Relaxed structures: Sr2B2O5

In Sr2B2O5, every B atom was replaced by Al, P or Ga. Each began in the structure of Sr2B2O5, and the atoms and the lattice relaxed within its symmetry.

Sr2B2O5 (Immm), unstable to distortion according to a learned potential, relaxed in r2SCAN (VASP):
{"group": "Immm", "cell": {"a": 3.771, "b": 5.593, "c": 13.472}, "sites": [["B", "4i", 0, 0, 0.1024], ["O", "2a", 0, 0, 0], ["O", "8l", 0, 0.2124, 0.1536], ["Sr", "4i", 0, 0, 0.3227]]}

Sr2B2O5 (Immm), unstable to distortion according to a learned potential, relaxed in mBEEF (VASP):
{"group": "Immm", "cell": {"a": 3.801, "b": 5.593, "c": 13.498}, "sites": [["B", "4i", 0, 0, 0.1019], ["O", "2a", 0, 0, 0], ["O", "8l", 0, 0.2117, 0.1529], ["Sr", "4i", 0, 0, 0.3232]]}

Sr2Al2O5 (Immm), unstable to distortion according to a learned potential, relaxed in r2SCAN (VASP):
{"group": "Immm", "cell": {"a": 3.721, "b": 6.038, "c": 15.905}, "sites": [["Al", "4i", 0, 0, 0.1058], ["O", "2a", 0, 0, 0], ["O", "8l", 0, 0.2332, 0.1651], ["Sr", "4i", 0, 0, 0.3058]]}

Sr2P2O5 (Immm), unstable to distortion according to a learned potential, relaxed in r2SCAN (VASP):
{"group": "Immm", "cell": {"a": 3.83, "b": 5.69, "c": 16.164}, "sites": [["O", "2a", 0, 0, 0], ["O", "8l", 0, 0.2221, 0.1735], ["P", "4i", 0, 0, 0.1122], ["Sr", "4i", 0, 0, 0.3159]]}

Sr2P2O5 (Immm), unstable to distortion according to a learned potential, relaxed in mBEEF (VASP):
{"group": "Immm", "cell": {"a": 3.877, "b": 5.675, "c": 16.187}, "sites": [["O", "2a", 0, 0, 0], ["O", "8l", 0, 0.2219, 0.1727], ["P", "4i", 0, 0, 0.1121], ["Sr", "4i", 0, 0, 0.3174]]}

Sr2Ga2O5 (Immm), unstable to distortion according to a learned potential, relaxed in PBEsol (VASP):
{"group": "Immm", "cell": {"a": 3.735, "b": 6.063, "c": 16.305}, "sites": [["Ga", "4i", 0, 0, 0.1075], ["O", "2a", 0, 0, 0], ["O", "8l", 0, 0.2404, 0.1696], ["Sr", "4i", 0, 0, 0.3031]]}

Sr2Ga2O5 (Immm), unstable to distortion according to a learned potential, relaxed in r2SCAN (VASP):
{"group": "Immm", "cell": {"a": 3.752, "b": 6.109, "c": 16.364}, "sites": [["Ga", "4i", 0, 0, 0.1075], ["O", "2a", 0, 0, 0], ["O", "8l", 0, 0.2393, 0.1691], ["Sr", "4i", 0, 0, 0.3037]]}

Sr2P2O5 (Immm), held on the lattice of Sr2B2O5, relaxed in PBEsol (VASP):
{"group": "Immm", "cell": {"a": 3.756, "b": 5.564, "c": 13.452}, "sites": [["O", "2a", 0, 0, 0], ["O", "8l", 0, 0.2392, 0.183], ["P", "4i", 0, 0, 0.1221], ["Sr", "4i", 0, 0, 0.3463]]}

Sr2P2O5 (Immm), held on the lattice of Sr2B2O5, relaxed in r2SCAN (VASP):
{"group": "Immm", "cell": {"a": 3.771, "b": 5.593, "c": 13.472}, "sites": [["O", "2a", 0, 0, 0], ["O", "8l", 0, 0.236, 0.1807], ["P", "4i", 0, 0, 0.1205], ["Sr", "4i", 0, 0, 0.3462]]}
